Relaxed structures: ScNbCo4

Biaxial strain was applied to ScNbCo4 in the (110) plane. Positive strain is tensile. The atoms and the rest of the lattice relaxed, so that the only stress is the imposed one.

ScNbCo4 (F-43m), relaxed in rMS-RPBEl (VASP):
{"group": "F-43m", "cell": {"a": 6.729}, "sites": [["Co", "16e", 0.1256, 0.1256, 0.6256], ["Nb", "4c", 0.25, 0.25, 0.25], ["Sc", "4a", 0, 0, 0]]}

ScNbCo4 (F-43m), -1% biaxial strain in the (110) plane, relaxed in r2SCAN (our DFT code):
{"group": "Imm2", "cell": {"a": 4.702, "b": 4.788, "c": 6.65}, "sites": [["Co", "4c", 0.2484, 0.5, 0.1254], ["Co", "4d", 0, 0.2515, 0.3742], ["Nb", "2b", 0, 0.5, 0.7513], ["Sc", "2a", 0, 0, 0.9995]]}

ScNbCo4 (F-43m), -1% biaxial strain in the (110) plane, relaxed in PBEsol (our DFT code):
{"group": "Imm2", "cell": {"a": 4.68, "b": 4.764, "c": 6.619}, "sites": [["Co", "4c", 0.2484, 0.5, 0.1254], ["Co", "4d", 0, 0.2515, 0.3743], ["Nb", "2b", 0, 0.5, 0.7511], ["Sc", "2a", 0, 0, 0.9995]]}

ScNbCo4 (F-43m), -1% biaxial strain in the (110) plane, relaxed in rMS-RPBEl (VASP):
{"group": "Imm2", "cell": {"a": 4.711, "b": 4.796, "c": 6.662}, "sites": [["Co", "4c", 0.2486, 0.5, 0.1252], ["Co", "4d", 0, 0.2512, 0.3744], ["Nb", "2b", 0, 0.5, 0.7514], ["Sc", "2a", 0, 0, 0.9994]]}

ScNbCo4 (F-43m), -1% biaxial strain in the (110) plane, relaxed in HSE06 (our DFT code):
{"group": "Imm2", "cell": {"a": 4.688, "b": 4.784, "c": 6.63}, "sites": [["Co", "4c", 0.2477, 0.5, 0.1255], ["Co", "4d", 0, 0.252, 0.3738], ["Nb", "2b", 0, 0.5, 0.752], ["Sc", "2a", 0, 0, 0.9994]]}

ScNbCo4 (F-43m), +1% biaxial strain in the (110) plane, relaxed in r2SCAN (our DFT code):
{"group": "Imm2", "cell": {"a": 4.713, "b": 4.797, "c": 6.785}, "sites": [["Co", "4c", 0.2486, 0.5, 0.1257], ["Co", "4d", 0, 0.2512, 0.3739], ["Nb", "2b", 0, 0.5, 0.7514], ["Sc", "2a", 0, 0, 0.9995]]}

ScNbCo4 (F-43m), +1% biaxial strain in the (110) plane, relaxed in PBEsol (our DFT code):
{"group": "Imm2", "cell": {"a": 4.692, "b": 4.775, "c": 6.753}, "sites": [["Co", "4c", 0.2487, 0.5, 0.1257], ["Co", "4d", 0, 0.2512, 0.3739], ["Nb", "2b", 0, 0.5, 0.7512], ["Sc", "2a", 0, 0, 0.9995]]}

ScNbCo4 (F-43m), +1% biaxial strain in the (110) plane, relaxed in rMS-RPBEl (VASP):
{"group": "Imm2", "cell": {"a": 4.721, "b": 4.806, "c": 6.796}, "sites": [["Co", "4c", 0.2489, 0.5, 0.1255], ["Co", "4d", 0, 0.2508, 0.374], ["Nb", "2b", 0, 0.5, 0.7516], ["Sc", "2a", 0, 0, 0.9994]]}

ScNbCo4 (F-43m), +1% biaxial strain in the (110) plane, relaxed in HSE06 (our DFT code):
{"group": "Imm2", "cell": {"a": 4.688, "b": 4.783, "c": 6.764}, "sites": [["Co", "4c", 0.2479, 0.5, 0.1257], ["Co", "4d", 0, 0.2519, 0.3734], ["Nb", "2b", 0, 0.5, 0.7523], ["Sc", "2a", 0, 0, 0.9995]]}

ScNbCo4 (F-43m), +2% biaxial strain in the (110) plane, relaxed in r2SCAN (our DFT code):
{"group": "Imm2", "cell": {"a": 4.676, "b": 4.845, "c": 6.852}, "sites": [["Co", "4c", 0.2487, 0.5, 0.1256], ["Co", "4d", 0, 0.2509, 0.3734], ["Nb", "2b", 0, 0.5, 0.753], ["Sc", "2a", 0, 0, 0.999]]}

ScNbCo4 (F-43m), +2% biaxial strain in the (110) plane, relaxed in PBEsol (our DFT code):
{"group": "Imm2", "cell": {"a": 4.657, "b": 4.822, "c": 6.82}, "sites": [["Co", "4c", 0.2487, 0.5, 0.1257], ["Co", "4d", 0, 0.251, 0.3735], ["Nb", "2b", 0, 0.5, 0.7525], ["Sc", "2a", 0, 0, 0.9991]]}

ScNbCo4 (F-43m), +2% biaxial strain in the (110) plane, relaxed in rMS-RPBEl (VASP):
{"group": "Imm2", "cell": {"a": 4.685, "b": 4.853, "c": 6.864}, "sites": [["Co", "4c", 0.249, 0.5, 0.1253], ["Co", "4d", 0, 0.2505, 0.3734], ["Nb", "2b", 0, 0.5, 0.7535], ["Sc", "2a", 0, 0, 0.999]]}

ScNbCo4 (F-43m), +2% biaxial strain in the (110) plane, relaxed in HSE06 (our DFT code):
{"group": "Imm2", "cell": {"a": 4.642, "b": 4.83, "c": 6.831}, "sites": [["Co", "4c", 0.248, 0.5, 0.8748], ["Co", "4d", 0, 0.2517, 0.6272], ["Nb", "2b", 0, 0.5, 0.2451], ["Sc", "2a", 0, 0, 0.0009]]}

ScNbCo4 (F-43m), +2% biaxial strain in the (110) plane, other dimensions held, relaxed in r2SCAN (our DFT code):
{"group": "Imm2", "cell": {"a": 4.75, "b": 4.845, "c": 6.852}, "sites": [["Co", "4c", 0.2486, 0.5, 0.1256], ["Co", "4d", 0, 0.2512, 0.3737], ["Nb", "2b", 0, 0.5, 0.7519], ["Sc", "2a", 0, 0, 0.9994]]}

ScNbCo4 (F-43m), +2% biaxial strain in the (110) plane, other dimensions held, relaxed in PBEsol (our DFT code):
{"group": "Imm2", "cell": {"a": 4.728, "b": 4.822, "c": 6.82}, "sites": [["Co", "4c", 0.2486, 0.5, 0.1257], ["Co", "4d", 0, 0.2512, 0.3738], ["Nb", "2b", 0, 0.5, 0.7516], ["Sc", "2a", 0, 0, 0.9995]]}

ScNbCo4 (F-43m), +2% biaxial strain in the (110) plane, other dimensions held, relaxed in rMS-RPBEl (VASP):
{"group": "Imm2", "cell": {"a": 4.758, "b": 4.853, "c": 6.864}, "sites": [["Co", "4c", 0.2489, 0.5, 0.1254], ["Co", "4d", 0, 0.2507, 0.3738], ["Nb", "2b", 0, 0.5, 0.7522], ["Sc", "2a", 0, 0, 0.9994]]}

ScNbCo4 (F-43m), +2% biaxial strain in the (110) plane, other dimensions held, relaxed in HSE06 (our DFT code):
{"group": "Imm2", "cell": {"a": 4.735, "b": 4.83, "c": 6.831}, "sites": [["Co", "4c", 0.2478, 0.5, 0.8743], ["Co", "4d", 0, 0.252, 0.6268], ["Nb", "2b", 0, 0.5, 0.2473], ["Sc", "2a", 0, 0, 0.0005]]}
